Tetragonal MgHgC4N4S4 from first principles

MgHgC4N4S4 was modelled from CdHgC4N4S4 (I-4) by replacing Cd by Mg. Relaxed with PBEsol (VASP) in place of PBEsol (our DFT code), this cell has proportions that differ by 3%, so its geometry is uncertain.

Method
The geometry is from r2SCAN (our DFT code, 500 eV cutoff) under symmetry constraints. Single-point runs followed with the hybrid HSE06 (our DFT code).

Computing times, on virtual CPUs of a shared AMD EPYC server
Method | k-points | One run
r2SCAN (our DFT code) | 6×6×6 | 1.7 min on 1 CPU
r2SCAN+SOC (our DFT code) | 6×6×6 | 2.1 min on 2 CPUs
OFR2 (VASP) | 6×6×6 | not given
DD-RSH-CAM (our DFT code) | 3×3×3 | 2.1 min on 1 CPU
HSE06 (our DFT code) | 4×4×4 | 1.7 min on 2 CPUs
One run is the wall time to compute the 14-atom cell from scratch, at fixed geometry with those k-points, plus any analysis of its bands, orbitals and charges, which differs between methods. One run of DD-RSH-CAM (our DFT code) leaves out the run for its permittivity. Semilocal runs correct the energies, forces and stresses of HSE06 (our DFT code) for a coarse k-mesh, and a single run's time leaves them out.

Spin-orbit coupling is left out of the properties listed below, though the crystal holds Hg. The formation energy's elemental references include diamond-cubic C and the S8 molecule. The HSE06 k-mesh is coarse, which can put its gap about 0.05 eV off.

Structure
{"space_group": "I-4 (No. 82)", "abc_angstrom": [11.347, 11.347, 4.43], "angles": [90, 90, 90], "sites": [["C", "8g", 0.0779, 0.2711, 0.1193], ["N", "8g", 0.6435, 0.0478, 0.0055], ["S", "8g", 0.1229, 0.1536, 0.2997], ["Mg", "2d", 0.5, 0, 0.25], ["Hg", "2a", 0, 0, 0]]}

Stability
At 0 K, r2SCAN finds no imaginary vibration at the zone centre.

Properties
Band gap (eV): r2SCAN gives 2.84, HSE06 gives 3.61
Formation energy (eV/atom): r2SCAN gives −0.112
Volume per atom (Å³): r2SCAN gives 20.37
Mean static permittivity: r2SCAN gives 5.4

In r2SCAN the gap is indirect; the valence edge is mainly S p and N p; the conduction edge is mainly Hg s and S p. In VASP, PBEsol gives a volume per atom of 20.47 Å³ (while in our DFT code it gives 20.97 Å³). The hybrid DD-RSH-CAM in our DFT code disagrees on the band gap, giving 5.14 eV. OFR2 in the program VASP disagrees on the volume per atom, giving 18.66 Å³. Local-orbital LDA in the program SIESTA has no result, as its relaxation didn't settle in 14 steps. The machine-learned potential SevenNet-l3i5 has no result, as it relaxes the parent to another structure.